Relaxed structures: Ir2PtNiAl4

One point defect at a time was put into Ir2PtNiAl4: Al vacancy (next to 6 Al, 4 Ir and 4 Pt); Ni-on-Ir antisite (8-fold site). The perfect cell has 32 atoms. Its lattice was held, and the atoms relaxed.

Ir2PtNiAl4 (P4mm), relaxed in GAM (VASP):
{"group": "P4mm", "cell": {"a": 2.97, "c": 12.23}, "sites": [["Al", "1b", 0.5, 0.5, 0.1224], ["Al", "1b", 0.5, 0.5, 0.3908], ["Al", "1b", 0.5, 0.5, 0.6173], ["Al", "1b", 0.5, 0.5, 0.8693], ["Ir", "1a", 0, 0, 0.745], ["Ir", "1a", 0, 0, 0.9955], ["Ni", "1a", 0, 0, 0.5057], ["Pt", "1a", 0, 0, 0.254]]}

A neutral Al vacancy (next to 6 Al, 4 Ir and 4 Pt) in Ir2PtNiAl4 (P4mm), 32-atom cell, relaxed in r2SCAN (our DFT code):
{"group": "I4mm", "cell": {"a": 5.897, "c": 24.407}, "sites": [["Al", "2a", 0, 0, 0.059], ["Al", "2a", 0, 0, 0.1902], ["Al", "2a", 0, 0, 0.3106], ["Al", "2a", 0, 0, 0.4405], ["Al", "2a", 0, 0, 0.5566], ["Al", "2a", 0, 0, 0.8123], ["Al", "2a", 0, 0, 0.9401], ["Al", "4b", 0, 0.5, 0.0565], ["Al", "4b", 0, 0.5, 0.1902], ["Al", "4b", 0, 0.5, 0.3132], ["Al", "4b", 0, 0.5, 0.4404], ["Ir", "8c", 0.2481, 0.2481, 0.7505], ["Ir", "8c", 0.2496, 0.2496, 0.3769], ["Ni", "8c", 0.249, 0.249, 0.9988], ["Pt", "8c", 0.2475, 0.2475, 0.6242]]}

A neutral Al vacancy (next to 6 Al, 4 Ir and 4 Pt) in Ir2PtNiAl4 (P4mm), 32-atom cell, relaxed in PBEsol (our DFT code):
{"group": "I4mm", "cell": {"a": 5.884, "c": 24.415}, "sites": [["Al", "2a", 0, 0, 0.0591], ["Al", "2a", 0, 0, 0.1902], ["Al", "2a", 0, 0, 0.3105], ["Al", "2a", 0, 0, 0.4407], ["Al", "2a", 0, 0, 0.5567], ["Al", "2a", 0, 0, 0.8124], ["Al", "2a", 0, 0, 0.9401], ["Al", "4b", 0, 0.5, 0.0565], ["Al", "4b", 0, 0.5, 0.19], ["Al", "4b", 0, 0.5, 0.3131], ["Al", "4b", 0, 0.5, 0.4404], ["Ir", "8c", 0.2477, 0.2477, 0.7504], ["Ir", "8c", 0.2495, 0.2495, 0.3769], ["Ni", "8c", 0.2488, 0.2488, 0.9988], ["Pt", "8c", 0.2472, 0.2472, 0.6243]]}

A neutral Al vacancy (next to 6 Al, 4 Ir and 4 Pt) in Ir2PtNiAl4 (P4mm), 32-atom cell, relaxed in GAM (VASP):
{"group": "I4mm", "cell": {"a": 5.94, "c": 24.46}, "sites": [["Al", "2a", 0, 0, 0.0585], ["Al", "2a", 0, 0, 0.1902], ["Al", "2a", 0, 0, 0.311], ["Al", "2a", 0, 0, 0.4408], ["Al", "2a", 0, 0, 0.5555], ["Al", "2a", 0, 0, 0.8134], ["Al", "2a", 0, 0, 0.9401], ["Al", "4b", 0, 0.5, 0.0565], ["Al", "4b", 0, 0.5, 0.1901], ["Al", "4b", 0, 0.5, 0.313], ["Al", "4b", 0, 0.5, 0.4405], ["Ir", "8c", 0.2475, 0.2475, 0.7506], ["Ir", "8c", 0.2493, 0.2493, 0.3765], ["Ni", "8c", 0.2485, 0.2485, 0.9985], ["Pt", "8c", 0.247, 0.247, 0.6247]]}

A neutral Al vacancy (next to 6 Al, 4 Ir and 4 Pt) in Ir2PtNiAl4 (P4mm), 32-atom cell, relaxed in r2SCAN+rVV10 (our DFT code):
{"group": "I4mm", "cell": {"a": 5.885, "c": 24.34}, "sites": [["Al", "2a", 0, 0, 0.0591], ["Al", "2a", 0, 0, 0.1901], ["Al", "2a", 0, 0, 0.3105], ["Al", "2a", 0, 0, 0.4407], ["Al", "2a", 0, 0, 0.5566], ["Al", "2a", 0, 0, 0.8123], ["Al", "2a", 0, 0, 0.9402], ["Al", "4b", 0, 0.5, 0.0565], ["Al", "4b", 0, 0.5, 0.1901], ["Al", "4b", 0, 0.5, 0.3131], ["Al", "4b", 0, 0.5, 0.4405], ["Ir", "8c", 0.2478, 0.2478, 0.7504], ["Ir", "8c", 0.2495, 0.2495, 0.3768], ["Ni", "8c", 0.2489, 0.2489, 0.9989], ["Pt", "8c", 0.2472, 0.2472, 0.6243]]}

A neutral Ni-on-Ir antisite (8-fold site) in Ir2PtNiAl4 (P4mm), 32-atom cell, relaxed in r2SCAN (our DFT code):
{"group": "I4mm", "cell": {"a": 5.897, "c": 24.407}, "sites": [["Al", "8c", 0.242, 0.242, 0.9399], ["Al", "8c", 0.2458, 0.2458, 0.3048], ["Al", "8c", 0.2478, 0.2478, 0.0646], ["Al", "8c", 0.25, 0.25, 0.6909], ["Ir", "2a", 0, 0, 0.1273], ["Ir", "2a", 0, 0, 0.5019], ["Ir", "2a", 0, 0, 0.6274], ["Ir", "4b", 0, 0.5, 0.0019], ["Ir", "4b", 0, 0.5, 0.1272], ["Ni", "2a", 0, 0, 0.0057], ["Ni", "2a", 0, 0, 0.2466], ["Ni", "2a", 0, 0, 0.7472], ["Ni", "4b", 0, 0.5, 0.2468], ["Pt", "2a", 0, 0, 0.3773], ["Pt", "2a", 0, 0, 0.8655], ["Pt", "4b", 0, 0.5, 0.3744]]}

A neutral Ni-on-Ir antisite (8-fold site) in Ir2PtNiAl4 (P4mm), 32-atom cell, relaxed in PBEsol (our DFT code):
{"group": "I4mm", "cell": {"a": 5.884, "c": 24.415}, "sites": [["Al", "8c", 0.2419, 0.2419, 0.9399], ["Al", "8c", 0.2456, 0.2456, 0.3048], ["Al", "8c", 0.2476, 0.2476, 0.0645], ["Al", "8c", 0.2498, 0.2498, 0.6909], ["Ir", "2a", 0, 0, 0.1274], ["Ir", "2a", 0, 0, 0.5019], ["Ir", "2a", 0, 0, 0.6273], ["Ir", "4b", 0, 0.5, 0.0019], ["Ir", "4b", 0, 0.5, 0.1272], ["Ni", "2a", 0, 0, 0.0056], ["Ni", "2a", 0, 0, 0.2464], ["Ni", "2a", 0, 0, 0.7474], ["Ni", "4b", 0, 0.5, 0.2468], ["Pt", "2a", 0, 0, 0.3774], ["Pt", "2a", 0, 0, 0.8657], ["Pt", "4b", 0, 0.5, 0.3743]]}

A neutral Ni-on-Ir antisite (8-fold site) in Ir2PtNiAl4 (P4mm), 32-atom cell, relaxed in GAM (VASP):
{"group": "I4mm", "cell": {"a": 5.94, "c": 24.46}, "sites": [["Al", "8c", 0.2426, 0.2426, 0.9401], ["Al", "8c", 0.2465, 0.2465, 0.3049], ["Al", "8c", 0.2472, 0.2472, 0.0643], ["Al", "8c", 0.2496, 0.2496, 0.6908], ["Ir", "2a", 0, 0, 0.1275], ["Ir", "2a", 0, 0, 0.5017], ["Ir", "2a", 0, 0, 0.6267], ["Ir", "4b", 0, 0.5, 0.002], ["Ir", "4b", 0, 0.5, 0.1268], ["Ni", "2a", 0, 0, 0.0047], ["Ni", "2a", 0, 0, 0.2468], ["Ni", "2a", 0, 0, 0.7475], ["Ni", "4b", 0, 0.5, 0.247], ["Pt", "2a", 0, 0, 0.3765], ["Pt", "2a", 0, 0, 0.8685], ["Pt", "4b", 0, 0.5, 0.3742]]}

A neutral Ni-on-Ir antisite (8-fold site) in Ir2PtNiAl4 (P4mm), 32-atom cell, relaxed in r2SCAN+rVV10 (our DFT code):
{"group": "I4mm", "cell": {"a": 5.885, "c": 24.34}, "sites": [["Al", "8c", 0.2418, 0.2418, 0.9399], ["Al", "8c", 0.2457, 0.2457, 0.3048], ["Al", "8c", 0.2477, 0.2477, 0.0645], ["Al", "8c", 0.2499, 0.2499, 0.6909], ["Ir", "2a", 0, 0, 0.1273], ["Ir", "2a", 0, 0, 0.5018], ["Ir", "2a", 0, 0, 0.6273], ["Ir", "4b", 0, 0.5, 0.0019], ["Ir", "4b", 0, 0.5, 0.1272], ["Ni", "2a", 0, 0, 0.0057], ["Ni", "2a", 0, 0, 0.2466], ["Ni", "2a", 0, 0, 0.7473], ["Ni", "4b", 0, 0.5, 0.2468], ["Pt", "2a", 0, 0, 0.3774], ["Pt", "2a", 0, 0, 0.8657], ["Pt", "4b", 0, 0.5, 0.3743]]}
